Relaxed structures: Sr2ZnAl3

In Sr2ZnAl3, every Al atom was replaced by Si, Ga or Ge. Each began in the structure of Sr2ZnAl3, and the atoms and the lattice relaxed within its symmetry.

Sr2ZnSi3 (Cm), relaxed in r2SCAN:
{"group": "Cm", "cell": {"a": 10.684, "b": 4.322, "c": 7.26, "beta": 126.14}, "sites": [["Si", "2a", 0.1572, 0.5, 0.4833], ["Si", "2a", 0.2373, 0, 0.9047], ["Si", "2a", 0.2974, 0, 0.627], ["Sr", "2a", 0.0034, 0, 0.0221], ["Sr", "2a", 0.3949, 0.5, 0.3799], ["Zn", "2a", 0.096, 0.5, 0.7743]]}

Sr2ZnGa3 (Cm), relaxed in r2SCAN:
{"group": "Cm", "cell": {"a": 11.012, "b": 4.619, "c": 7.721, "beta": 134.39}, "sites": [["Ga", "2a", 0.1071, 0.5, 0.7906], ["Ga", "2a", 0.2829, 0, 0.5954], ["Ga", "2a", 0.2857, 0, 0.9705], ["Sr", "2a", 0.3997, 0.5, 0.3971], ["Sr", "2a", 0.4948, 0.5, 0.9947], ["Zn", "2a", 0.1161, 0.5, 0.433]]}

Sr2ZnGe3 (Cm), relaxed in r2SCAN (doubtful: it relaxed to a cell whose proportions differ from the given one's by over 8%):
{"group": "Cm", "cell": {"a": 11.424, "b": 4.262, "c": 7.391, "beta": 125.76}, "sites": [["Ge", "2a", 0.1275, 0.5, 0.4221], ["Ge", "2a", 0.2524, 0, 0.9569], ["Ge", "2a", 0.2841, 0, 0.6326], ["Sr", "2a", 0.0023, 0, 0.01], ["Sr", "2a", 0.3953, 0.5, 0.3926], ["Zn", "2a", 0.1248, 0.5, 0.777]]}

Sr2ZnSi3 (Cm), held on the lattice of Sr2ZnAl3, relaxed in PBEsol:
{"group": "Cm", "cell": {"a": 10.994, "b": 4.683, "c": 7.784, "beta": 134.44}, "sites": [["Si", "2a", 0.1109, 0.5, 0.8092], ["Si", "2a", 0.2687, 0, 0.9997], ["Si", "2a", 0.2966, 0, 0.5574], ["Sr", "2a", 0.4179, 0.5, 0.4109], ["Sr", "2a", 0.4707, 0.5, 0.9704], ["Zn", "2a", 0.1214, 0.5, 0.4336]]}

Sr2ZnSi3 (Cm), held on the lattice of Sr2ZnAl3, relaxed in r2SCAN:
{"group": "Cm", "cell": {"a": 11.147, "b": 4.713, "c": 7.872, "beta": 134.35}, "sites": [["Si", "2a", 0.1081, 0.5, 0.8062], ["Si", "2a", 0.2618, 0, 0.994], ["Si", "2a", 0.2999, 0, 0.5564], ["Sr", "2a", 0.4177, 0.5, 0.4081], ["Sr", "2a", 0.4703, 0.5, 0.9726], ["Zn", "2a", 0.1285, 0.5, 0.444]]}
